Relaxed structures: UIrAl

Films of UIrAl with (10-10) faces were cut to different thicknesses. Each has the bulk's composition, and bare surfaces. Indices refer to the conventional cell of the ordered crystal (P-62m). The in-plane lattice was held at the bulk's, and all atoms relaxed.

The (10-10) surface of UIrAl (P-62m), 5.9 Å film, spin-polarized, relaxed in PBEsol:
9
Lattice="4.0847 0 0 0 6.7954 0 0 0 17.9922" pbc="T T F"
U 2.042 4.986 6.651
Ir 0 6.713 7.211
Al 0 2.539 7.515
U 2.042 0.529 8.996
Ir 2.042 3.435 8.996
Al 0 4.935 8.996
Al 0 2.539 10.477
Ir 0 6.713 10.781
U 2.042 4.986 11.341

The (10-10) surface of UIrAl (P-62m), 11.8 Å film, spin-polarized, relaxed in PBEsol:
18
Lattice="4.0847 0 0 0 6.7954 0 0 0 23.8789" pbc="T T F"
U 2.042 5.006 6.682
Ir 0 6.721 7.223
Al 0 2.561 7.477
U 2.042 0.526 8.98
Ir 2.042 3.418 8.99
Al 0 4.977 9.058
Al 0 2.566 10.351
Ir 0 6.782 10.993
U 2.042 4.818 11.524
U 2.042 1.42 12.355
Ir 0 3.384 12.886
Al 0 5.964 13.528
Al 0 1.579 14.821
Ir 2.042 0.02 14.889
U 2.042 3.924 14.899
Al 0 5.958 16.402
Ir 0 3.323 16.656
U 2.042 1.609 17.197

The (10-10) surface of UIrAl (P-62m), 17.7 Å film, spin-polarized, relaxed in PBEsol:
27
Lattice="4.0847 0 0 0 6.7954 0 0 0 29.7657" pbc="T T F"
U 2.042 5.014 6.685
Ir 0 6.727 7.224
Al 0 2.567 7.48
U 2.042 0.532 8.978
Ir 2.042 3.421 8.99
Al 0 4.983 9.061
Al 0 2.574 10.359
Ir 0 6.792 10.991
U 2.042 4.821 11.515
U 2.042 1.431 12.374
Ir 0 3.382 12.919
Al 0 5.979 13.499
Al 0 1.592 14.883
U 2.042 3.9 14.883
Ir 2.042 6.788 14.883
Al 0 5.979 16.267
Ir 0 3.382 16.846
U 2.042 1.431 17.391
U 2.042 4.821 18.251
Ir 0 6.792 18.775
Al 0 2.574 19.406
Al 0 4.983 20.705
U 2.042 0.532 20.787
Ir 2.042 3.421 20.775
Al 0 2.567 22.286
Ir 0 6.727 22.542
U 2.042 5.014 23.081
